Relaxed structures from a DFT study of F on O's site in Dy2O3 (Ia-3)

They can include metastable forms and reference structures, such as a clean host or a free molecule. Learned potentials proposed many of the starting structures, and made any amorphous part.

A periodic cell (Dy32FO47, charge +1), relaxed in HSE06:
80
Lattice="0 0 -10.5989 0 10.5989 0 10.5989 0 0" pbc="T T T"
Dy 7.937 2.299 -10.595
Dy 0.006 5.314 -10.585
Dy 2.656 8.273 -10.586
Dy 5.307 10.595 -10.596
O 3.794 1.367 -9.566
O 6.802 3.926 -9.564
O 9.104 9.232 -9.562
O 1.5 6.67 -9.55
O 9.558 1.493 -9.233
O 1.046 3.794 -9.232
O 6.345 6.795 -9.232
O 4.254 9.101 -9.231
O 6.669 1.043 -9.109
O 3.924 4.252 -9.11
O 9.228 6.344 -9.101
O 1.367 9.564 -9.1
Dy 5.306 2.66 -8.311
Dy 0.003 7.939 -8.305
Dy 8.276 -0.001 -7.967
Dy 2.314 5.299 -7.95
Dy 7.61 5.294 -7.953
Dy 2.99 10.591 -7.962
Dy 0 2.648 -7.611
Dy 5.296 7.943 -7.616
O 1.384 1.048 -6.75
O 9.231 4.244 -6.794
O 3.927 6.344 -6.794
O 6.668 9.551 -6.799
O 4.268 1.51 -6.687
O 6.341 3.796 -6.675
O 1.042 6.804 -6.671
O 9.548 9.083 -6.682
O 6.799 6.668 -6.35
O 3.798 9.234 -6.35
O 9.112 1.348 -6.341
O 1.504 3.923 -6.344
Dy 2.734 2.337 -5.375
Dy 10.564 10.504 -5.385
Dy 7.942 2.978 -5.306
Dy 0.003 5.306 -5.305
Dy 5.309 5.305 -5.302
Dy 2.654 7.613 -5.304
Dy 7.929 8.277 -5.296
Dy 5.303 10.586 -5.305
O 6.78 1.365 -4.256
O 3.805 3.935 -4.267
O 9.098 6.665 -4.255
O 1.503 9.271 -4.25
F 1.014 1.534 -3.954
O 9.585 3.766 -3.93
O 4.257 6.801 -3.932
O 6.339 9.1 -3.932
O 3.873 1.065 -3.828
O 6.681 4.246 -3.805
O 1.369 6.361 -3.804
O 9.237 9.565 -3.82
Dy 5.295 2.653 -2.994
Dy 10.596 7.948 -2.985
Dy 2.991 5.311 -2.653
Dy 8.287 5.307 -2.656
Dy 7.607 10.598 -2.654
Dy 2.362 10.543 -2.607
Dy 5.313 7.933 -2.31
Dy 10.544 2.711 -2.238
O 9.227 1.052 -1.505
O 1.363 4.267 -1.497
O 6.677 6.336 -1.504
O 3.934 9.546 -1.502
O 6.337 1.494 -1.377
O 4.248 3.805 -1.381
O 9.556 6.796 -1.372
O 1.06 9.091 -1.366
O 1.495 1.377 -1.122
O 9.107 3.927 -1.04
O 3.806 6.671 -1.047
O 6.798 9.227 -1.05
Dy 2.653 2.99 -0.011
Dy 5.299 5.298 -0.003
Dy 7.948 7.609 -0.003
Dy -0.001 10.597 -0.007

A periodic cell (Dy32FO47, net moment 1 μB), relaxed in HSE06:
80
Lattice="0 0 -10.5989 0 10.5989 0 10.5989 0 0" pbc="T T T"
Dy 0.007 0.004 -10.597
Dy 5.308 0.012 -10.584
Dy 7.919 2.305 -10.572
Dy 0.017 5.315 -10.568
Dy 2.657 8.269 -10.588
O 3.778 1.378 -9.573
O 6.788 3.937 -9.561
O 9.11 9.233 -9.561
O 1.521 6.656 -9.541
O 9.549 1.493 -9.227
O 1.042 3.78 -9.218
O 3.912 4.313 -9.215
O 6.354 6.803 -9.242
O 4.258 9.1 -9.239
O 6.655 1.051 -9.092
O 9.235 6.348 -9.097
O 1.371 9.554 -9.102
Dy 5.225 2.726 -8.267
Dy 0.024 7.924 -8.301
Dy 8.268 -0.001 -7.966
Dy 7.614 5.295 -7.952
Dy 3.008 10.582 -7.96
Dy 2.356 5.217 -7.884
Dy 10.594 2.645 -7.592
Dy 5.306 7.944 -7.618
O 1.407 1.052 -6.763
O 9.222 4.251 -6.793
O 3.915 6.405 -6.814
O 6.683 9.534 -6.792
O 4.357 1.374 -6.72
O 6.41 3.779 -6.687
O 1.042 6.79 -6.662
O 9.562 9.079 -6.68
O 6.786 6.652 -6.354
O 9.113 1.342 -6.338
O 1.395 3.913 -6.283
O 3.798 9.216 -6.344
Dy 2.831 2.414 -5.499
Dy 5.234 5.231 -5.375
Dy 10.585 10.517 -5.387
Dy 7.946 2.974 -5.296
Dy 10.577 5.314 -5.297
Dy 2.652 7.611 -5.302
Dy 7.93 8.263 -5.302
Dy 5.302 10.56 -5.291
O 6.788 1.354 -4.248
O 3.784 3.928 -4.192
O 9.082 6.676 -4.231
O 1.506 9.273 -4.248
F 0.991 1.541 -3.955
O 3.878 1.072 -3.854
O 9.565 3.777 -3.913
O 4.25 6.789 -3.945
O 6.368 9.08 -3.92
O 6.663 4.239 -3.816
O 1.357 6.368 -3.793
O 9.244 9.573 -3.821
Dy 5.29 2.649 -2.992
Dy 10.595 7.956 -2.979
Dy 8.272 5.303 -2.656
Dy 7.612 0 -2.649
Dy 2.985 5.316 -2.65
Dy 2.366 10.569 -2.63
Dy 5.308 7.934 -2.324
Dy 10.539 2.713 -2.237
O 9.225 1.053 -1.493
O 1.355 4.272 -1.491
O 6.686 6.359 -1.518
O 3.934 9.56 -1.514
O 6.339 1.497 -1.371
O 4.256 3.805 -1.386
O 9.562 6.797 -1.365
O 1.06 9.101 -1.366
O 1.492 1.382 -1.13
O 3.811 6.686 -1.06
O 9.097 3.93 -1.027
O 6.798 9.232 -1.044
Dy 2.652 3.003 -0.016
Dy 5.31 5.306 -0.027
Dy 7.953 7.615 -0.002

A periodic cell (Dy32FO47, charge -1), relaxed in HSE06:
80
Lattice="0 0 -10.5989 0 10.5989 0 10.5989 0 0" pbc="T T T"
Dy 2.659 8.266 -10.587
Dy 10.588 5.317 -10.549
O 3.808 1.372 -9.557
O 6.823 3.925 -9.581
O 9.106 9.235 -9.569
O 1.494 6.689 -9.528
O 9.551 1.496 -9.239
O 1.041 3.789 -9.22
O 6.344 6.788 -9.241
O 4.257 9.114 -9.23
O 6.677 1.046 -9.125
O 3.945 4.256 -9.116
O 9.22 6.377 -9.075
O 1.367 9.578 -9.079
Dy 5.309 2.656 -8.293
Dy 0.016 7.933 -8.281
Dy 2.33 5.307 -7.955
Dy 7.642 5.281 -7.955
Dy 8.266 10.59 -7.98
Dy 2.992 0.033 -7.929
Dy 0.012 2.637 -7.614
Dy 5.306 7.949 -7.63
O 9.26 4.213 -6.781
O 3.954 6.355 -6.812
O 6.666 9.551 -6.803
O 1.367 1.038 -6.722
O 4.275 1.519 -6.67
O 6.378 3.804 -6.697
O 9.51 9.047 -6.7
O 1.07 6.785 -6.65
O 1.543 3.905 -6.454
O 9.1 1.318 -6.353
O 6.833 6.674 -6.39
O 3.8 9.232 -6.362
Dy 10.56 10.455 -5.413
Dy 5.277 0.008 -5.315
Dy 7.949 2.966 -5.311
Dy 5.355 5.318 -5.314
Dy 2.664 7.612 -5.298
Dy 7.933 8.245 -5.289
Dy 2.594 2.416 -5.204
Dy 0.128 5.166 -5.176
O 3.982 3.894 -4.391
O 6.783 1.348 -4.265
O 1.515 9.259 -4.259
O 9.12 6.642 -4.234
F 0.84 1.284 -3.9
O 9.46 3.747 -3.905
O 4.262 6.766 -3.947
O 6.331 9.078 -3.937
O 3.872 1.028 -3.811
O 6.688 4.254 -3.801
O 1.394 6.449 -3.779
O 9.224 9.533 -3.837
Dy 5.306 2.639 -3.019
Dy 10.596 7.947 -2.979
Dy 2.914 5.137 -2.781
Dy 8.287 5.296 -2.652
Dy 7.622 10.594 -2.661
Dy 2.349 10.551 -2.601
Dy 0.126 2.825 -2.326
Dy 5.273 7.904 -2.317
O 9.249 1.037 -1.531
O 6.673 6.346 -1.509
O 3.929 9.544 -1.496
O 6.356 1.487 -1.387
O 4.271 3.786 -1.405
O 9.549 6.813 -1.353
O 1.057 9.098 -1.355
O 1.403 4.376 -1.325
O 1.514 1.391 -1.084
O 6.789 9.223 -1.055
O 9.145 3.945 -1.045
O 3.797 6.667 -1.03
Dy 5.306 0.005 -0.007
Dy 10.596 0.022 -0.027
Dy 7.979 2.31 -0.044
Dy 2.664 3.009 -0.003
Dy 5.286 5.299 -0.035
Dy 7.942 7.616 -0.002

A periodic cell (Dy32FO47, net moment 1 μB), relaxed in HSE06:
80
Lattice="0 0 -10.5989 0 10.5989 0 10.5989 0 0" pbc="T T T"
Dy 7.929 2.309 -10.597
Dy 0.006 5.338 -10.567
Dy 7.965 7.616 -10.579
Dy 2.658 8.282 -10.597
Dy 5.293 10.594 -10.576
O 3.775 1.351 -9.554
O 6.796 3.929 -9.559
O 9.122 9.244 -9.566
O 1.519 6.682 -9.546
O 9.549 1.504 -9.247
O 1.044 3.797 -9.24
O 6.352 6.793 -9.231
O 4.25 9.085 -9.216
O 1.383 9.614 -9.213
O 6.663 1.048 -9.109
O 3.926 4.245 -9.114
O 9.244 6.358 -9.08
Dy 5.287 2.645 -8.305
Dy 0.088 8.018 -8.251
Dy 7.62 5.301 -7.951
Dy 8.27 10.595 -7.964
Dy 2.304 5.286 -7.949
Dy 2.934 10.51 -7.886
Dy 10.591 2.65 -7.614
Dy 5.307 7.945 -7.605
O 1.394 1.127 -6.764
O 9.219 4.232 -6.788
O 3.912 6.349 -6.81
O 6.664 9.565 -6.795
O 4.266 1.497 -6.676
O 6.335 3.79 -6.673
O 0.995 6.69 -6.687
O 9.443 9.046 -6.706
O 9.131 1.329 -6.359
O 1.501 3.918 -6.334
O 6.793 6.661 -6.347
O 3.897 9.223 -6.302
Dy 0.073 10.396 -5.493
Dy 2.736 2.345 -5.372
Dy 2.575 7.665 -5.388
Dy 7.949 2.958 -5.314
Dy 5.291 5.322 -5.303
Dy 10.59 5.283 -5.295
Dy 7.923 8.273 -5.287
Dy 5.322 10.598 -5.293
O 3.806 3.944 -4.262
O 6.796 1.375 -4.237
O 9.087 6.652 -4.246
O 1.524 9.268 -4.171
F 1.03 1.523 -3.966
O 9.565 3.75 -3.923
O 4.246 6.822 -3.947
O 6.347 9.111 -3.916
O 3.883 1.079 -3.815
O 6.677 4.252 -3.811
O 1.36 6.366 -3.822
O 9.253 9.547 -3.84
Dy 5.301 2.66 -2.985
Dy 10.595 7.952 -2.982
Dy 2.985 5.334 -2.671
Dy 8.28 5.303 -2.65
Dy 7.627 10.592 -2.661
Dy 2.372 10.554 -2.596
Dy 5.31 7.935 -2.318
Dy 10.548 2.718 -2.246
O 9.218 1.075 -1.52
O 1.362 4.281 -1.5
O 6.679 6.34 -1.498
O 3.943 9.548 -1.496
O 6.332 1.488 -1.371
O 4.246 3.813 -1.382
O 9.552 6.799 -1.366
O 1.054 9.094 -1.373
O 1.487 1.394 -1.133
O 3.81 6.673 -1.057
O 9.112 3.934 -1.032
O 6.806 9.231 -1.043
Dy 10.588 0.007 -0.032
Dy 2.654 2.982 -0.007
Dy 5.297 5.304 0

A periodic cell (Dy32FO47, charge +1), relaxed in DD-RSH-CAM:
80
Lattice="0 0 -10.5989 0 10.5989 0 10.5989 0 0" pbc="T T T"
Dy 7.937 2.3 -10.595
Dy 0.006 5.314 -10.586
Dy 2.656 8.273 -10.586
Dy 5.307 10.595 -10.596
O 3.795 1.368 -9.564
O 6.8 3.924 -9.562
O 9.106 9.23 -9.56
O 1.498 6.672 -9.548
O 9.556 1.491 -9.232
O 1.048 3.796 -9.231
O 6.347 6.793 -9.231
O 4.251 9.103 -9.23
O 6.671 1.044 -9.112
O 3.923 4.25 -9.111
O 9.227 6.346 -9.103
O 1.368 9.562 -9.102
Dy 5.306 2.659 -8.31
Dy 0.002 7.939 -8.304
Dy 8.275 -0.001 -7.967
Dy 2.314 5.3 -7.95
Dy 7.61 5.294 -7.953
Dy 2.991 10.591 -7.961
Dy 0 2.648 -7.611
Dy 5.295 7.943 -7.616
O 9.229 4.242 -6.792
O 3.925 6.346 -6.792
O 6.67 9.549 -6.797
O 1.385 1.05 -6.747
O 4.263 1.51 -6.687
O 6.343 3.798 -6.677
O 1.044 6.802 -6.672
O 9.548 9.088 -6.681
O 6.797 6.67 -6.352
O 3.8 9.233 -6.352
O 9.115 1.35 -6.342
O 1.502 3.922 -6.346
Dy 2.73 2.337 -5.371
Dy 10.565 10.508 -5.381
Dy 7.942 2.978 -5.307
Dy 0.003 5.306 -5.305
Dy 5.309 5.306 -5.302
Dy 2.654 7.613 -5.303
Dy 7.93 8.277 -5.297
Dy 5.303 10.587 -5.306
O 6.778 1.367 -4.254
O 3.807 3.933 -4.265
O 9.1 6.666 -4.254
O 1.501 9.27 -4.247
F 1.018 1.529 -3.952
O 9.584 3.767 -3.93
O 4.255 6.8 -3.93
O 6.341 9.102 -3.931
O 3.871 1.067 -3.829
O 6.682 4.244 -3.807
O 1.371 6.362 -3.806
O 9.236 9.563 -3.821
Dy 5.296 2.654 -2.993
Dy 10.596 7.948 -2.984
Dy 2.99 5.311 -2.653
Dy 8.287 5.307 -2.656
Dy 7.607 10.597 -2.654
Dy 2.361 10.545 -2.609
Dy 5.312 7.934 -2.31
Dy 10.547 2.708 -2.243
O 9.226 1.055 -1.504
O 1.364 4.263 -1.496
O 6.678 6.338 -1.502
O 3.931 9.545 -1.501
O 6.34 1.492 -1.379
O 4.247 3.807 -1.383
O 9.554 6.794 -1.374
O 1.062 9.094 -1.368
O 1.493 1.379 -1.125
O 6.795 9.226 -1.052
O 9.111 3.923 -1.045
O 3.808 6.672 -1.049
Dy 2.654 2.99 -0.011
Dy 5.299 5.298 -0.003
Dy 7.948 7.609 -0.004
Dy 10.598 10.596 -0.008

A periodic cell (Dy32FO47, net moment 1 μB), relaxed in DD-RSH-CAM:
80
Lattice="0 0 -10.5989 0 10.5989 0 10.5989 0 0" pbc="T T T"
Dy 5.307 0.012 -10.584
Dy 7.919 2.306 -10.573
Dy 0.017 5.315 -10.568
Dy 2.657 8.268 -10.588
O 3.781 1.379 -9.57
O 6.785 3.935 -9.56
O 9.112 9.232 -9.559
O 1.517 6.657 -9.539
O 9.548 1.49 -9.227
O 1.044 3.783 -9.217
O 3.912 4.31 -9.219
O 6.355 6.801 -9.241
O 4.256 9.103 -9.237
O 6.657 1.052 -9.095
O 9.234 6.35 -9.1
O 1.372 9.553 -9.104
Dy 5.224 2.725 -8.263
Dy 0.023 7.925 -8.299
Dy 8.268 0 -7.965
Dy 7.614 5.295 -7.952
Dy 3.007 10.582 -7.959
Dy 2.36 5.217 -7.884
Dy 10.594 2.647 -7.594
Dy 5.305 7.944 -7.619
O 1.407 1.055 -6.76
O 9.221 4.25 -6.791
O 3.914 6.409 -6.811
O 6.684 9.532 -6.79
O 4.353 1.371 -6.719
O 6.415 3.781 -6.688
O 1.044 6.787 -6.663
O 9.561 9.084 -6.68
O 6.783 6.653 -6.357
O 9.116 1.344 -6.34
O 1.391 3.914 -6.285
O 3.801 9.215 -6.345
Dy 2.831 2.419 -5.499
Dy 5.233 5.229 -5.377
Dy 10.584 10.52 -5.385
Dy 7.946 2.974 -5.297
Dy 10.577 5.314 -5.297
Dy 2.652 7.612 -5.302
Dy 7.93 8.263 -5.302
Dy 5.303 10.561 -5.292
O 6.785 1.355 -4.247
O 3.786 3.927 -4.189
O 9.085 6.677 -4.23
O 1.502 9.272 -4.247
F 0.993 1.533 -3.95
O 3.877 1.073 -3.856
O 9.563 3.779 -3.912
O 4.247 6.786 -3.944
O 6.369 9.082 -3.92
O 6.665 4.237 -3.818
O 1.358 6.369 -3.795
O 9.243 9.571 -3.824
Dy 5.29 2.65 -2.992
Dy 10.595 7.955 -2.978
Dy 8.271 5.302 -2.656
Dy 7.612 0 -2.649
Dy 2.984 5.317 -2.649
Dy 2.366 10.567 -2.63
Dy 5.308 7.934 -2.325
Dy 10.541 2.712 -2.24
O 9.224 1.055 -1.491
O 1.356 4.269 -1.489
O 6.686 6.361 -1.516
O 3.933 9.559 -1.511
O 6.341 1.494 -1.372
O 4.254 3.807 -1.388
O 9.56 6.794 -1.367
O 1.063 9.103 -1.368
O 1.49 1.382 -1.132
O 3.814 6.687 -1.062
O 9.102 3.928 -1.03
O 6.794 9.231 -1.045
Dy 0.006 0.004 0.001
Dy 2.653 3.002 -0.017
Dy 5.309 5.306 -0.026
Dy 7.953 7.615 -0.002

A periodic cell (Dy32FO47, charge -1), relaxed in DD-RSH-CAM:
80
Lattice="0 0 -10.5989 0 10.5989 0 10.5989 0 0" pbc="T T T"
Dy 10.589 5.317 -10.551
Dy 2.658 8.266 -10.587
O 3.81 1.372 -9.555
O 6.821 3.924 -9.578
O 9.107 9.233 -9.566
O 1.492 6.69 -9.526
O 9.55 1.493 -9.238
O 1.043 3.792 -9.22
O 6.346 6.786 -9.24
O 4.255 9.116 -9.229
O 6.679 1.047 -9.127
O 3.944 4.253 -9.119
O 9.219 6.378 -9.078
O 1.368 9.575 -9.081
Dy 5.309 2.657 -8.293
Dy 0.015 7.933 -8.28
Dy 2.331 5.306 -7.956
Dy 7.643 5.282 -7.954
Dy 8.266 10.591 -7.979
Dy 2.992 0.032 -7.929
Dy 0.012 2.638 -7.615
Dy 5.306 7.949 -7.63
O 9.258 4.21 -6.78
O 3.952 6.357 -6.81
O 6.668 9.548 -6.801
O 1.368 1.04 -6.719
O 4.276 1.513 -6.674
O 6.38 3.807 -6.698
O 1.073 6.783 -6.651
O 9.512 9.053 -6.699
O 1.542 3.904 -6.459
O 9.102 1.321 -6.356
O 6.83 6.676 -6.391
O 3.803 9.231 -6.364
Dy 10.56 10.461 -5.408
Dy 5.278 0.006 -5.315
Dy 7.948 2.965 -5.311
Dy 5.353 5.317 -5.315
Dy 2.664 7.613 -5.298
Dy 7.935 8.245 -5.291
Dy 2.598 2.418 -5.208
Dy 0.125 5.168 -5.179
O 3.984 3.895 -4.388
O 6.781 1.349 -4.263
O 1.512 9.259 -4.256
O 9.122 6.644 -4.231
F 0.85 1.277 -3.897
O 9.454 3.75 -3.904
O 4.26 6.764 -3.946
O 6.334 9.079 -3.936
O 3.873 1.028 -3.815
O 6.688 4.252 -3.804
O 1.395 6.453 -3.783
O 9.223 9.531 -3.838
Dy 5.305 2.64 -3.018
Dy 10.597 7.946 -2.978
Dy 2.913 5.14 -2.777
Dy 8.285 5.295 -2.652
Dy 7.622 10.593 -2.661
Dy 2.349 10.553 -2.602
Dy 0.123 2.819 -2.329
Dy 5.273 7.905 -2.318
O 9.246 1.036 -1.526
O 6.674 6.348 -1.506
O 3.927 9.543 -1.495
O 6.358 1.484 -1.387
O 4.27 3.789 -1.404
O 9.546 6.811 -1.354
O 1.06 9.101 -1.357
O 1.401 4.37 -1.324
O 1.51 1.389 -1.085
O 6.787 9.222 -1.056
O 9.146 3.944 -1.047
O 3.801 6.669 -1.031
Dy 5.306 0.005 -0.007
Dy 10.596 0.02 -0.026
Dy 7.978 2.31 -0.043
Dy 2.664 3.008 -0.004
Dy 5.287 5.299 -0.034
Dy 7.942 7.616 -0.002

A periodic cell (Dy32FO47, net moment 1 μB), relaxed in DD-RSH-CAM:
80
Lattice="0 0 -10.5989 0 10.5989 0 10.5989 0 0" pbc="T T T"
Dy 7.93 2.309 -10.597
Dy 0.007 5.336 -10.568
Dy 7.965 7.616 -10.58
Dy 2.657 8.282 -10.597
Dy 5.293 10.593 -10.576
O 3.778 1.353 -9.554
O 6.795 3.927 -9.557
O 9.124 9.243 -9.564
O 1.517 6.683 -9.545
O 9.547 1.501 -9.246
O 1.046 3.799 -9.239
O 6.354 6.791 -9.23
O 4.248 9.087 -9.216
O 1.384 9.611 -9.215
O 6.665 1.05 -9.111
O 3.925 4.242 -9.116
O 9.242 6.358 -9.085
Dy 5.287 2.644 -8.304
Dy 0.085 8.015 -8.251
Dy 7.62 5.302 -7.95
Dy 8.27 10.594 -7.963
Dy 2.305 5.287 -7.95
Dy 2.934 10.512 -7.887
Dy 10.591 2.65 -7.614
Dy 5.307 7.945 -7.606
O 1.394 1.129 -6.76
O 9.217 4.23 -6.786
O 3.912 6.351 -6.808
O 6.666 9.563 -6.793
O 4.262 1.497 -6.675
O 6.337 3.792 -6.674
O 0.998 6.688 -6.688
O 9.444 9.052 -6.705
O 9.132 1.332 -6.362
O 1.5 3.917 -6.336
O 6.791 6.663 -6.349
O 3.9 9.222 -6.304
Dy 0.069 10.403 -5.486
Dy 2.733 2.345 -5.37
Dy 2.577 7.665 -5.386
Dy 7.949 2.959 -5.314
Dy 5.292 5.322 -5.303
Dy 10.59 5.284 -5.297
Dy 7.924 8.274 -5.289
Dy 5.322 10.597 -5.293
O 3.808 3.942 -4.26
O 6.794 1.377 -4.236
O 9.089 6.654 -4.244
O 1.521 9.268 -4.169
F 1.036 1.519 -3.963
O 9.564 3.753 -3.922
O 4.246 6.818 -3.944
O 6.35 9.113 -3.915
O 3.881 1.081 -3.816
O 6.678 4.25 -3.812
O 1.361 6.367 -3.824
O 9.251 9.544 -3.839
Dy 5.301 2.66 -2.984
Dy 10.596 7.951 -2.981
Dy 2.985 5.333 -2.671
Dy 8.28 5.303 -2.651
Dy 7.626 10.593 -2.661
Dy 2.371 10.554 -2.597
Dy 10.55 2.714 -2.25
Dy 5.31 7.936 -2.318
O 9.218 1.077 -1.518
O 1.363 4.276 -1.499
O 6.68 6.343 -1.497
O 3.941 9.547 -1.495
O 6.334 1.487 -1.372
O 4.245 3.814 -1.383
O 9.55 6.797 -1.368
O 1.056 9.097 -1.375
O 1.486 1.395 -1.137
O 3.812 6.674 -1.059
O 9.116 3.931 -1.037
O 6.804 9.229 -1.045
Dy 10.589 0.007 -0.031
Dy 2.654 2.982 -0.007
Dy 5.298 5.304 0
